Relaxed structures: BaSrMg2In6

Biaxial strain was applied to BaSrMg2In6 in the (001) plane. Positive strain is tensile. Indices refer to the conventional cell of the ordered crystal (C222). On the tetragonal axes of the simpler crystal in which Ba and Sr aren't told apart, (001) is of the type {110}. The atoms and the rest of the lattice relaxed, so that the only stress is the imposed one.

BaSrMg2In6 (C222), -1.5% biaxial strain in the (001) plane, relaxed in r2SCAN:
{"group": "C222", "cell": {"a": 6.637, "b": 12.464, "c": 6.808}, "sites": [["Ba", "2a", 0, 0, 0], ["In", "4g", 0, 0.3873, 0], ["In", "4h", 0, 0.1128, 0.5], ["In", "4k", 0.25, 0.25, 0.7508], ["Mg", "4k", 0.25, 0.25, 0.2509], ["Sr", "2c", 0, 0.5, 0.5]]}

BaSrMg2In6 (C222), -1.5% biaxial strain in the (001) plane, relaxed in PBEsol:
{"group": "C222", "cell": {"a": 6.56, "b": 12.387, "c": 6.728}, "sites": [["Ba", "2a", 0, 0, 0], ["In", "4g", 0, 0.388, 0], ["In", "4h", 0, 0.1123, 0.5], ["In", "4k", 0.25, 0.25, 0.751], ["Mg", "4k", 0.25, 0.25, 0.2506], ["Sr", "2c", 0, 0.5, 0.5]]}

BaSrMg2In6 (C222), -1.5% biaxial strain in the (001) plane, relaxed in HSE06:
{"group": "C222", "cell": {"a": 6.645, "b": 12.489, "c": 6.812}, "sites": [["Ba", "2a", 0, 0, 0], ["In", "4g", 0, 0.3877, 0], ["In", "4h", 0, 0.1126, 0.5], ["In", "4k", 0.25, 0.25, 0.751], ["Mg", "4k", 0.25, 0.25, 0.2506], ["Sr", "2c", 0, 0.5, 0.5]]}

BaSrMg2In6 (C222), -3% biaxial strain in the (001) plane, relaxed in r2SCAN:
{"group": "C222", "cell": {"a": 6.536, "b": 12.274, "c": 6.884}, "sites": [["Ba", "2a", 0, 0, 0], ["In", "4g", 0, 0.3866, 0], ["In", "4h", 0, 0.1131, 0.5], ["In", "4k", 0.25, 0.25, 0.7502], ["Mg", "4k", 0.25, 0.25, 0.2514], ["Sr", "2c", 0, 0.5, 0.5]]}

BaSrMg2In6 (C222), -3% biaxial strain in the (001) plane, relaxed in PBEsol:
{"group": "C222", "cell": {"a": 6.46, "b": 12.198, "c": 6.805}, "sites": [["Ba", "2a", 0, 0, 0], ["In", "4g", 0, 0.3873, 0], ["In", "4h", 0, 0.1126, 0.5], ["In", "4k", 0.25, 0.25, 0.7504], ["Mg", "4k", 0.25, 0.25, 0.251], ["Sr", "2c", 0, 0.5, 0.5]]}

BaSrMg2In6 (C222), -3% biaxial strain in the (001) plane, relaxed in HSE06:
{"group": "C222", "cell": {"a": 6.544, "b": 12.299, "c": 6.883}, "sites": [["Ba", "2a", 0, 0, 0], ["In", "4g", 0, 0.3871, 0], ["In", "4h", 0, 0.1129, 0.5], ["In", "4k", 0.25, 0.25, 0.7505], ["Mg", "4k", 0.25, 0.25, 0.251], ["Sr", "2c", 0, 0.5, 0.5]]}

BaSrMg2In6 (C222), -4.5% biaxial strain in the (001) plane, relaxed in r2SCAN:
{"group": "C222", "cell": {"a": 6.435, "b": 12.084, "c": 6.977}, "sites": [["Ba", "2a", 0, 0, 0], ["In", "4g", 0, 0.3857, 0], ["In", "4h", 0, 0.1136, 0.5], ["In", "4k", 0.25, 0.25, 0.7494], ["Mg", "4k", 0.25, 0.25, 0.252], ["Sr", "2c", 0, 0.5, 0.5]]}

BaSrMg2In6 (C222), -4.5% biaxial strain in the (001) plane, relaxed in PBEsol:
{"group": "C222", "cell": {"a": 6.36, "b": 12.01, "c": 6.899}, "sites": [["Ba", "2a", 0, 0, 0], ["In", "4g", 0, 0.3863, 0], ["In", "4h", 0, 0.1132, 0.5], ["In", "4k", 0.25, 0.25, 0.7497], ["Mg", "4k", 0.25, 0.25, 0.2515], ["Sr", "2c", 0, 0.5, 0.5]]}

BaSrMg2In6 (C222), -4.5% biaxial strain in the (001) plane, relaxed in HSE06:
{"group": "C222", "cell": {"a": 6.442, "b": 12.108, "c": 6.969}, "sites": [["Ba", "2a", 0, 0, 0], ["In", "4g", 0, 0.3862, 0], ["In", "4h", 0, 0.1134, 0.5], ["In", "4k", 0.25, 0.25, 0.7498], ["Mg", "4k", 0.25, 0.25, 0.2515], ["Sr", "2c", 0, 0.5, 0.5]]}

BaSrMg2In6 (C222), -4.5% biaxial strain in the (001) plane, other dimensions held, relaxed in r2SCAN:
{"group": "C222", "cell": {"a": 6.435, "b": 12.084, "c": 6.74}, "sites": [["Ba", "2a", 0, 0, 0], ["In", "4g", 0, 0.3869, 0], ["In", "4h", 0, 0.1129, 0.5], ["In", "4k", 0.25, 0.25, 0.75], ["Mg", "4k", 0.25, 0.25, 0.2513], ["Sr", "2c", 0, 0.5, 0.5]]}

BaSrMg2In6 (C222), -4.5% biaxial strain in the (001) plane, other dimensions held, relaxed in PBEsol:
{"group": "C222", "cell": {"a": 6.36, "b": 12.01, "c": 6.659}, "sites": [["Ba", "2a", 0, 0, 0], ["In", "4g", 0, 0.3875, 0], ["In", "4h", 0, 0.1123, 0.5], ["In", "4k", 0.25, 0.25, 0.7503], ["Mg", "4k", 0.25, 0.25, 0.2509], ["Sr", "2c", 0, 0.5, 0.5]]}

BaSrMg2In6 (C222), -4.5% biaxial strain in the (001) plane, other dimensions held, relaxed in HSE06:
{"group": "C222", "cell": {"a": 6.442, "b": 12.108, "c": 6.748}, "sites": [["Ba", "2a", 0, 0, 0], ["In", "4g", 0, 0.3872, 0], ["In", "4h", 0, 0.1127, 0.5], ["In", "4k", 0.25, 0.25, 0.7503], ["Mg", "4k", 0.25, 0.25, 0.2509], ["Sr", "2c", 0, 0.5, 0.5]]}
